Relaxed structures: Mg3La

In Mg3La, every La atom was replaced by Ca, Sr or Y. Each began in the structure of Mg3La, and the atoms and the lattice relaxed within its symmetry.

Mg3La (Fm-3m), relaxed in PBEsol (VASP):
{"group": "Fm-3m", "cell": {"a": 7.426}, "sites": [["La", "4a", 0, 0, 0], ["Mg", "4b", 0, 0, 0.5], ["Mg", "8c", 0.25, 0.25, 0.25]]}

Mg3La (Fm-3m), relaxed in LDA (GPAW):
{"group": "Fm-3m", "cell": {"a": 7.335}, "sites": [["La", "4a", 0, 0, 0], ["Mg", "4b", 0, 0, 0.5], ["Mg", "8c", 0.25, 0.25, 0.25]]}

Mg3La (Fm-3m), relaxed in MS-B86bl (VASP):
{"group": "Fm-3m", "cell": {"a": 7.532}, "sites": [["La", "4a", 0, 0, 0], ["Mg", "4b", 0, 0, 0.5], ["Mg", "8c", 0.25, 0.25, 0.25]]}

Mg3La (Fm-3m), relaxed in HSE06 (VASP):
{"group": "Fm-3m", "cell": {"a": 7.491}, "sites": [["La", "4a", 0, 0, 0], ["Mg", "4b", 0, 0, 0.5], ["Mg", "8c", 0.25, 0.25, 0.25]]}

Mg3La (Fm-3m), relaxed in vdW-DF-cx (SIESTA):
{"group": "Fm-3m", "cell": {"a": 7.46}, "sites": [["La", "4a", 0, 0, 0], ["Mg", "4b", 0, 0, 0.5], ["Mg", "8c", 0.25, 0.25, 0.25]]}

Mg3Ca (Fm-3m), relaxed in PBEsol (VASP):
{"group": "Fm-3m", "cell": {"a": 7.412}, "sites": [["Ca", "4a", 0, 0, 0], ["Mg", "4b", 0, 0, 0.5], ["Mg", "8c", 0.25, 0.25, 0.25]]}

Mg3Ca (Fm-3m), relaxed in LDA (GPAW):
{"group": "Fm-3m", "cell": {"a": 7.302}, "sites": [["Ca", "4a", 0, 0, 0], ["Mg", "4b", 0, 0, 0.5], ["Mg", "8c", 0.25, 0.25, 0.25]]}

Mg3Ca (Fm-3m), relaxed in MS-B86bl (VASP):
{"group": "Fm-3m", "cell": {"a": 7.572}, "sites": [["Ca", "4a", 0, 0, 0], ["Mg", "4b", 0, 0, 0.5], ["Mg", "8c", 0.25, 0.25, 0.25]]}

Mg3Ca (Fm-3m), relaxed in vdW-DF-cx (SIESTA):
{"group": "Fm-3m", "cell": {"a": 7.437}, "sites": [["Ca", "4a", 0, 0, 0], ["Mg", "4b", 0, 0, 0.5], ["Mg", "8c", 0.25, 0.25, 0.25]]}

Mg3Sr (Fm-3m), relaxed in PBEsol (VASP):
{"group": "Fm-3m", "cell": {"a": 7.609}, "sites": [["Mg", "4b", 0, 0, 0.5], ["Mg", "8c", 0.25, 0.25, 0.25], ["Sr", "4a", 0, 0, 0]]}

Mg3Sr (Fm-3m), relaxed in LDA (GPAW):
{"group": "Fm-3m", "cell": {"a": 7.506}, "sites": [["Mg", "4b", 0, 0, 0.5], ["Mg", "8c", 0.25, 0.25, 0.25], ["Sr", "4a", 0, 0, 0]]}

Mg3Sr (Fm-3m), relaxed in r2SCAN (VASP):
{"group": "Fm-3m", "cell": {"a": 7.668}, "sites": [["Mg", "4b", 0, 0, 0.5], ["Mg", "8c", 0.25, 0.25, 0.25], ["Sr", "4a", 0, 0, 0]]}

Mg3Sr (Fm-3m), relaxed in MS-B86bl (VASP):
{"group": "Fm-3m", "cell": {"a": 7.766}, "sites": [["Mg", "4b", 0, 0, 0.5], ["Mg", "8c", 0.25, 0.25, 0.25], ["Sr", "4a", 0, 0, 0]]}

Mg3Sr (Fm-3m), relaxed in vdW-DF-cx (SIESTA):
{"group": "Fm-3m", "cell": {"a": 7.626}, "sites": [["Mg", "4b", 0, 0, 0.5], ["Mg", "8c", 0.25, 0.25, 0.25], ["Sr", "4a", 0, 0, 0]]}

Mg3Y (Fm-3m), relaxed in PBEsol (VASP):
{"group": "Fm-3m", "cell": {"a": 7.255}, "sites": [["Mg", "4b", 0, 0, 0.5], ["Mg", "8c", 0.25, 0.25, 0.25], ["Y", "4a", 0, 0, 0]]}

Mg3Y (Fm-3m), relaxed in LDA (GPAW):
{"group": "Fm-3m", "cell": {"a": 7.155}, "sites": [["Mg", "4b", 0, 0, 0.5], ["Mg", "8c", 0.25, 0.25, 0.25], ["Y", "4a", 0, 0, 0]]}

Mg3Y (Fm-3m), relaxed in MS-B86bl (VASP):
{"group": "Fm-3m", "cell": {"a": 7.372}, "sites": [["Mg", "4b", 0, 0, 0.5], ["Mg", "8c", 0.25, 0.25, 0.25], ["Y", "4a", 0, 0, 0]]}

Mg3Y (Fm-3m), relaxed in HSE06 (VASP):
{"group": "Fm-3m", "cell": {"a": 7.312}, "sites": [["Mg", "4b", 0, 0, 0.5], ["Mg", "8c", 0.25, 0.25, 0.25], ["Y", "4a", 0, 0, 0]]}

Mg3Y (Fm-3m), relaxed in vdW-DF-cx (SIESTA):
{"group": "Fm-3m", "cell": {"a": 7.286}, "sites": [["Mg", "4b", 0, 0, 0.5], ["Mg", "8c", 0.25, 0.25, 0.25], ["Y", "4a", 0, 0, 0]]}

Mg3Ca (Fm-3m), held on the lattice of Mg3La, relaxed in PBEsol (VASP):
{"group": "Fm-3m", "cell": {"a": 7.426}, "sites": [["Ca", "4a", 0, 0, 0], ["Mg", "4b", 0, 0, 0.5], ["Mg", "8c", 0.25, 0.25, 0.25]]}

Mg3Ca (Fm-3m), held on the lattice of Mg3La, relaxed in LDA (GPAW):
{"group": "Fm-3m", "cell": {"a": 7.335}, "sites": [["Ca", "4a", 0, 0, 0], ["Mg", "4b", 0, 0, 0.5], ["Mg", "8c", 0.25, 0.25, 0.25]]}

Mg3Ca (Fm-3m), held on the lattice of Mg3La, relaxed in MS-B86bl (VASP):
{"group": "Fm-3m", "cell": {"a": 7.532}, "sites": [["Ca", "4a", 0, 0, 0], ["Mg", "4b", 0, 0, 0.5], ["Mg", "8c", 0.25, 0.25, 0.25]]}

Mg3Ca (Fm-3m), held on the lattice of Mg3La, relaxed in vdW-DF-cx (SIESTA):
{"group": "Fm-3m", "cell": {"a": 7.46}, "sites": [["Ca", "4a", 0, 0, 0], ["Mg", "4b", 0, 0, 0.5], ["Mg", "8c", 0.25, 0.25, 0.25]]}
